Relaxed structures: MoTe2

In MoTe2, one Mo atom in 8 was replaced by Al or Sc. All runs used one cell of 24 atoms, in which the atoms and the lattice relaxed.

Al substituting for Mo in MoTe2 (P63/mmc), 1 in 8, spin-polarized, relaxed in r2SCAN+rVV10:
{"group": "P-6m2", "cell": {"a": 7.171, "c": 14.107}, "sites": [["Al", "1a", 0, 0, 0], ["Mo", "1f", "2/3", "1/3", 0.5], ["Mo", "3j", 0.0099, 0.505, 0], ["Mo", "3k", 0.167, 0.334, 0.5], ["Te", "2g", 0, 0, 0.3744], ["Te", "2i", "2/3", "1/3", 0.1228], ["Te", "6n", 0.1691, 0.3381, 0.1296], ["Te", "6n", 0.5001, 0.0003, 0.3738]]}

Al substituting for Mo in MoTe2 (P63/mmc), 1 in 8, spin-polarized, relaxed in rVV10 (doubtful):
{"group": "P-6m2", "cell": {"a": 7.289, "c": 14.107}, "sites": [["Al", "1a", 0, 0, 0], ["Mo", "1f", "2/3", "1/3", 0.5], ["Mo", "3j", 0.5001, 0.0003, 0], ["Mo", "3k", 0.1669, 0.3337, 0.5], ["Te", "2g", 0, 0, 0.3721], ["Te", "2i", "2/3", "1/3", 0.1279], ["Te", "6n", 0.1695, 0.3391, 0.1292], ["Te", "6n", 0.5, 0.0001, 0.3717]]}

Sc substituting for Mo in MoTe2 (P63/mmc), 1 in 8, spin-polarized, relaxed in r2SCAN+rVV10:
{"group": "P-6m2", "cell": {"a": 7.189, "c": 14.112}, "sites": [["Mo", "1f", "2/3", "1/3", 0.5], ["Mo", "3j", 0.017, 0.5085, 0], ["Mo", "3k", 0.1669, 0.3338, 0.5], ["Sc", "1a", 0, 0, 0], ["Te", "2g", 0, 0, 0.3745], ["Te", "2i", "2/3", "1/3", 0.1202], ["Te", "6n", 0.1711, 0.3423, 0.1326], ["Te", "6n", 0.5002, 0.0003, 0.3742]]}

Sc substituting for Mo in MoTe2 (P63/mmc), 1 in 8, spin-polarized, relaxed in rVV10:
{"group": "P-6m2", "cell": {"a": 7.302, "c": 14.079}, "sites": [["Mo", "1f", "2/3", "1/3", 0.5], ["Mo", "3j", 0.0172, 0.5086, 0], ["Mo", "3k", 0.167, 0.3339, 0.5], ["Sc", "1a", 0, 0, 0], ["Te", "2g", 0, 0, 0.3723], ["Te", "2i", "2/3", "1/3", 0.122], ["Te", "6n", 0.1706, 0.3411, 0.1345], ["Te", "6n", 0.5002, 0.0004, 0.3718]]}
